Relaxed structures: Sr2RuFeO6

A uniaxial stress strained Sr2RuFeO6 along [100]. Positive strain is tensile. Indices refer to the conventional cell of the ordered crystal (C2/m). On the cubic axes of the simpler crystal in which Fe and Ru aren't told apart, [100] is of the type <211>. The atoms and the rest of the lattice relaxed, so that the only stress is the imposed one.

Sr2RuFeO6 (C2/m), -1% uniaxial strain along [100], spin-polarized, relaxed in PBEsol (doubtful):
{"group": "C2/m", "cell": {"a": 9.35, "b": 5.468, "c": 5.495, "beta": 125.43}, "sites": [["Fe", "2a", 0, 0, 0], ["O", "4i", 0.2457, 0, 0.2865], ["O", "8j", 0.0204, 0.2479, 0.7733], ["Ru", "2d", 0, 0.5, 0.5], ["Sr", "4i", 0.2493, 0.5, 0.2486]]}

Sr2RuFeO6 (C2/m), -0.5% uniaxial strain along [100], spin-polarized, relaxed in PBEsol (doubtful):
{"group": "C2/m", "cell": {"a": 9.397, "b": 5.462, "c": 5.496, "beta": 125.51}, "sites": [["Fe", "2a", 0, 0, 0], ["O", "4i", 0.2463, 0, 0.2858], ["O", "8j", 0.0199, 0.2477, 0.7727], ["Ru", "2d", 0, 0.5, 0.5], ["Sr", "4i", 0.2495, 0.5, 0.2489]]}

Sr2RuFeO6 (C2/m), +0.5% uniaxial strain along [100], spin-polarized, relaxed in PBEsol (doubtful):
{"group": "C2/m", "cell": {"a": 9.449, "b": 5.449, "c": 5.496, "beta": 125.29}, "sites": [["Fe", "2a", 0, 0, 0], ["O", "4i", 0.2476, 0, 0.211], ["O", "8j", 0.0187, 0.2474, 0.2659], ["Ru", "2d", 0, 0.5, 0.5], ["Sr", "4i", 0.25, 0, 0.7493]]}

Sr2RuFeO6 (C2/m), +1% uniaxial strain along [100], spin-polarized, relaxed in PBEsol (doubtful):
{"group": "C2/m", "cell": {"a": 9.453, "b": 5.443, "c": 5.496, "beta": 125.0}, "sites": [["Fe", "2a", 0, 0, 0], ["O", "4i", 0.2482, 0, 0.2128], ["O", "8j", 0.0182, 0.2473, 0.2654], ["Ru", "2d", 0, 0.5, 0.5], ["Sr", "4i", 0.2497, 0, 0.749]]}

Sr2RuFeO6 (C2/m), +1% uniaxial strain along [100], other dimensions held, spin-polarized, relaxed in PBEsol (doubtful):
{"group": "C2/m", "cell": {"a": 9.456, "b": 5.455, "c": 5.513, "beta": 125.14}, "sites": [["Fe", "2a", 0, 0, 0], ["O", "4i", 0.248, 0, 0.2124], ["O", "8j", 0.0182, 0.2476, 0.2657], ["Ru", "2d", 0, 0.5, 0.5], ["Sr", "4i", 0.2497, 0, 0.7493]]}
